CrMo2Rh6Pt3 (C2/m)

CrMo2Rh6Pt3 was built from CrRh2Pt (P4/mmm) by replacing 66.7% of the Cr by Mo in an ordered pattern.

Method
The geometry is from r2SCAN (500 eV cutoff) under symmetry constraints. Values from PBEsol and the machine-learned potential SevenNet-0 follow a separate relaxation.

Computing times, on virtual CPUs of a shared AMD EPYC server
Method | k-points | One run
r2SCAN | 7×7×5 | 1.9 min on 2 CPUs
PBEsol | 7×7×5 | 1.7 min on 2 CPUs
SevenNet-0 | n/a | under 1 s on 1 CPU
One run is the wall time to compute the 12-atom cell from scratch, at fixed geometry with those k-points, plus any analysis of its bands, orbitals and charges, which differs between methods.

r2SCAN tends to overstate a metal's moments. The density of states is a broadened average over interpolated bands, and can be 20% or more from the value at the Fermi level itself. Bulk CrMo2Rh6Pt3 was computed with parallel spins. At its relaxed geometry under PBEsol, the lower of two antiparallel starts ends about 20 meV per magnetic atom higher, and no other order was tried.

Structure
The crystal is monoclinic (C2/m). Its primitive cell in POSCAR format:
CrMo2Rh6Pt3
1.0
3.8751 -0.0017 3.813
-0.0017 3.8751 3.813
-3.8718 -3.8718 3.8114
Cr Mo Rh Pt
1 2 6 3
Direct
0 0 0
0.3337 0.3337 0.3356
0.6663 0.6663 0.6644
0 0.5 0
0.3386 0.8311 0.3373
0.6614 0.1689 0.6627
0.5 0 0
0.8311 0.3386 0.3373
0.1689 0.6614 0.6627
0.1667 0.1667 0.6667
0.5 0.5 0
0.8333 0.8333 0.3333

Properties
Property | r2SCAN | PBEsol | SevenNet-0
Formation energy (eV/atom) | −0.253 | −0.221 | −0.284
Spin moment per atom (μB) | 0.28 | 0.25 | n/a
Volume per atom (Å³) | 14.31 | 14.02 | 14.63
Bulk modulus (GPa) | n/a | 286 | 242
Density of states within 0.4 eV of E_F (states/eV per atom) | 0.91 | 1.00 | n/a
Shear modulus (GPa) | n/a | 156 | 64
Debye temperature from elasticity (K) | n/a | 454 | 298

It has no band gap in r2SCAN.

Stability
At 0 K, r2SCAN finds no imaginary vibration at the zone centre.